Relaxed structures: Ta2NbWMo2

Biaxial strain was applied to Ta2NbWMo2 in the (100) plane. Positive strain is tensile. Indices refer to the conventional cell of the ordered crystal (Cmm2). The atoms and the rest of the lattice relaxed, so that the only stress is the imposed one.

Ta2NbWMo2 (Cmm2), -1% biaxial strain in the (100) plane, relaxed in r2SCAN:
{"group": "Cmm2", "cell": {"a": 3.251, "b": 4.576, "c": 13.337}, "sites": [["Mo", "2a", 0, 0, 0.0006], ["Mo", "2a", 0, 0, 0.332], ["Nb", "2b", 0, 0.5, 0.4989], ["Ta", "2b", 0, 0.5, 0.1665], ["Ta", "2b", 0, 0.5, 0.8347], ["W", "2a", 0, 0, 0.6673]]}

Ta2NbWMo2 (Cmm2), -1% biaxial strain in the (100) plane, relaxed in PBEsol:
{"group": "Cmm2", "cell": {"a": 3.23, "b": 4.532, "c": 13.287}, "sites": [["Mo", "2a", 0, 0, 0.0007], ["Mo", "2a", 0, 0, 0.3323], ["Nb", "2b", 0, 0.5, 0.4987], ["Ta", "2b", 0, 0.5, 0.1667], ["Ta", "2b", 0, 0.5, 0.8346], ["W", "2a", 0, 0, 0.6669]]}

Ta2NbWMo2 (Cmm2), -0.5% biaxial strain in the (100) plane, relaxed in r2SCAN:
{"group": "Cmm2", "cell": {"a": 3.235, "b": 4.599, "c": 13.404}, "sites": [["Mo", "2a", 0, 0, 0.0006], ["Mo", "2a", 0, 0, 0.332], ["Nb", "2b", 0, 0.5, 0.4989], ["Ta", "2b", 0, 0.5, 0.1665], ["Ta", "2b", 0, 0.5, 0.8347], ["W", "2a", 0, 0, 0.6673]]}

Ta2NbWMo2 (Cmm2), -0.5% biaxial strain in the (100) plane, relaxed in PBEsol:
{"group": "Cmm2", "cell": {"a": 3.215, "b": 4.555, "c": 13.354}, "sites": [["Mo", "2a", 0, 0, 0.0007], ["Mo", "2a", 0, 0, 0.3323], ["Nb", "2b", 0, 0.5, 0.4987], ["Ta", "2b", 0, 0.5, 0.1667], ["Ta", "2b", 0, 0.5, 0.8347], ["W", "2a", 0, 0, 0.6669]]}

Ta2NbWMo2 (Cmm2), +0.5% biaxial strain in the (100) plane, relaxed in r2SCAN:
{"group": "Cmm2", "cell": {"a": 3.207, "b": 4.645, "c": 13.539}, "sites": [["Mo", "2a", 0, 0, 0.0006], ["Mo", "2a", 0, 0, 0.332], ["Nb", "2b", 0, 0.5, 0.4988], ["Ta", "2b", 0, 0.5, 0.1664], ["Ta", "2b", 0, 0.5, 0.8348], ["W", "2a", 0, 0, 0.6673]]}

Ta2NbWMo2 (Cmm2), +0.5% biaxial strain in the (100) plane, relaxed in PBEsol:
{"group": "Cmm2", "cell": {"a": 3.187, "b": 4.601, "c": 13.488}, "sites": [["Mo", "2a", 0, 0, 0.0007], ["Mo", "2a", 0, 0, 0.3323], ["Nb", "2b", 0, 0.5, 0.4986], ["Ta", "2b", 0, 0.5, 0.1666], ["Ta", "2b", 0, 0.5, 0.8348], ["W", "2a", 0, 0, 0.667]]}

Ta2NbWMo2 (Cmm2), +1% biaxial strain in the (100) plane, relaxed in r2SCAN:
{"group": "Cmm2", "cell": {"a": 3.194, "b": 4.669, "c": 13.606}, "sites": [["Mo", "2a", 0, 0, 0.0006], ["Mo", "2a", 0, 0, 0.332], ["Nb", "2b", 0, 0.5, 0.4989], ["Ta", "2b", 0, 0.5, 0.1664], ["Ta", "2b", 0, 0.5, 0.8348], ["W", "2a", 0, 0, 0.6673]]}

Ta2NbWMo2 (Cmm2), +1% biaxial strain in the (100) plane, relaxed in PBEsol:
{"group": "Cmm2", "cell": {"a": 3.174, "b": 4.624, "c": 13.555}, "sites": [["Mo", "2a", 0, 0, 0.0007], ["Mo", "2a", 0, 0, 0.3323], ["Nb", "2b", 0, 0.5, 0.4987], ["Ta", "2b", 0, 0.5, 0.1666], ["Ta", "2b", 0, 0.5, 0.8348], ["W", "2a", 0, 0, 0.667]]}

Ta2NbWMo2 (Cmm2), +1% biaxial strain in the (100) plane, other dimensions held, relaxed in r2SCAN:
{"group": "Cmm2", "cell": {"a": 3.221, "b": 4.669, "c": 13.606}, "sites": [["Mo", "2a", 0, 0, 0.0006], ["Mo", "2a", 0, 0, 0.3319], ["Nb", "2b", 0, 0.5, 0.4989], ["Ta", "2b", 0, 0.5, 0.1664], ["Ta", "2b", 0, 0.5, 0.8348], ["W", "2a", 0, 0, 0.6674]]}

Ta2NbWMo2 (Cmm2), +1% biaxial strain in the (100) plane, other dimensions held, relaxed in PBEsol:
{"group": "Cmm2", "cell": {"a": 3.2, "b": 4.624, "c": 13.555}, "sites": [["Mo", "2a", 0, 0, 0.0007], ["Mo", "2a", 0, 0, 0.3322], ["Nb", "2b", 0, 0.5, 0.4987], ["Ta", "2b", 0, 0.5, 0.1666], ["Ta", "2b", 0, 0.5, 0.8347], ["W", "2a", 0, 0, 0.6671]]}
